Ni4Au3In3 (P2/m)

This crystal was derived from Ni4Cu3In3 (P2/m; itself made from Ni2In3 by substitution) by replacing Cu by Au.

Method
We optimised the atoms and lattice with plane-wave r2SCAN in our DFT code, keeping the symmetry. We then ran the hybrid HSE06 (VASP) on the result. For comparison we relaxed it with PBEsol (our DFT code).

Computing times, on virtual CPUs of a shared AMD EPYC server
Method | k-points | One run
r2SCAN (our DFT code) | 6×8×4 | 92 s on 1 CPU
PBEsol (our DFT code) | 6×8×4 | 65 s on 1 CPU
r2SCAN (our DFT code, second run) | 6×8×4 | 77 s on 1 CPU
MS1 (VASP) | 6×8×4 | not given
HISS (our DFT code) | 6×8×4 | 61 s on 8 CPUs
HSE06 (VASP) | 6×8×4 | not given
One run is the wall time to compute the 10-atom cell from scratch, at fixed geometry with those k-points, plus any analysis of its bands, orbitals and charges, which differs between methods. HSE06 (VASP) takes its exact exchange from every second k-point along each axis.

The properties listed below are for a state with no moment on Ni. HSE06 tends to make a metal's bands too wide and its moments too large, so a GGA is often nearer to measurement. The density of states is a broadened average over interpolated bands, and can be 20% or more from the value at the Fermi level itself.

Structure
The crystal is monoclinic, P2/m (No. 10), with a = 5.235 Å, b = 4.114 Å, c = 7.759 Å, β = 95.3°. Its sites are Ni 2n (0.142, 1/2, 0.825), 2m (0.141, 0, 0.328); Au 2n (0.354, 1/2, 0.155), 1f (0, 1/2, 1/2); In 2m (0.643, 0, 0.335), 1a (0, 0, 0).

Stability
At 0 K, PBEsol finds no imaginary vibration at the zone centre.

Properties
Formation energy (eV/atom): r2SCAN gives −0.081, PBEsol gives −0.082
Volume per atom (Å³): r2SCAN gives 16.64, PBEsol gives 16.35
Bulk modulus (GPa): r2SCAN gives 129, PBEsol gives 134
Density of states at E_F (states/eV per atom): r2SCAN gives 0.53, HSE06 gives 0.33, PBEsol gives 0.55
Shear modulus (GPa): r2SCAN gives 37, PBEsol gives 38
Debye temperature from elasticity (K): r2SCAN gives 234, PBEsol gives 238

It has no band gap in r2SCAN. It has none in HISS or HSE06 either. Local-orbital BLYP in the program SIESTA disagrees on the volume per atom, giving 18.04 Å³. The hybrid HSE06 in our DFT code has no result, as its relaxation didn't settle in 14 steps.